Computed properties of Cd3MnTe4 (R3m)

This crystal was derived from Cd3ZnTe4 (R3m; itself made from CdTe by substitution) by replacing Zn by Mn.

How was it computed?
The geometry is from HSE06 (VASP, 500 eV cutoff) under symmetry constraints. Values from r2SCAN (VASP) follow a separate relaxation.

Computing times, on virtual CPUs of a shared Intel Xeon server
Method | k-points | One run
HSE06 (VASP) | 3×3×3 | 11 min on 16 CPUs
r2SCAN (VASP) | 6×6×6 | 5.9 min on 16 CPUs
One run is the wall time to compute the 8-atom cell from scratch, at fixed geometry with those k-points, plus any analysis of its bands, orbitals and charges, which differs between methods. Semilocal runs correct the energies, forces and stresses of HSE06 (VASP) for a coarse k-mesh, and a single run's time leaves them out.

Spin-orbit coupling is left out of the properties listed below, though the crystal holds Te. The formation energy's elemental references include antiferromagnetic fcc Mn. The HSE06 k-mesh is coarse, which can put its gap about 0.1 eV off. The spins were started parallel, and another order may lie lower.

Where are the atoms?
The crystal is trigonal (R3m). Its primitive cell in JSON:
{"lattice_angstrom": [[-2.3104, 4.0018, 0.0], [2.3104, 4.0018, 0.0], [2.3104, -1.3339, -15.027]], "species": ["Mn", "Cd", "Cd", "Cd", "Te", "Te", "Te", "Te"], "fractional": [[0.4988, 0.2506, 0.2482], [0.0024, 0.9988, 0.0036], [0.9981, 0.501, 0.4971], [0.5001, 0.7499, 0.7502], [0.1287, 0.9356, 0.1931], [0.6216, 0.1892, 0.4324], [0.1241, 0.4379, 0.6862], [0.6262, 0.6869, 0.9393]]}

What is known of its stability?
At 0 K, the machine-learned potential SevenNet-l3i5 finds no imaginary vibration in a supercell of 32 atoms.

What does the calculation predict?
Property | Method and value
Band gap (eV) | HSE06 gives 1.51, r2SCAN gives 0.99
Formation energy (eV/atom) | HSE06 gives −0.620, r2SCAN gives −0.564
Spin moment per atom (μB) | HSE06 gives 0.62, r2SCAN gives 0.62
Volume per atom (Å³) | HSE06 gives 34.73, r2SCAN gives 34.50

In HSE06 the valence edge is mainly Te p; the conduction edge is mainly Te s and Cd s. PBEsol in the program VASP disagrees on the formation energy, giving −0.253 eV/atom. Local-orbital AM05 in the program SIESTA disagrees on the band gap, giving 0.53 eV. LMBJ in the program VASP has no result, as it failed a test of convergence. mBJ in the program VASP has no result, as it failed a test of convergence.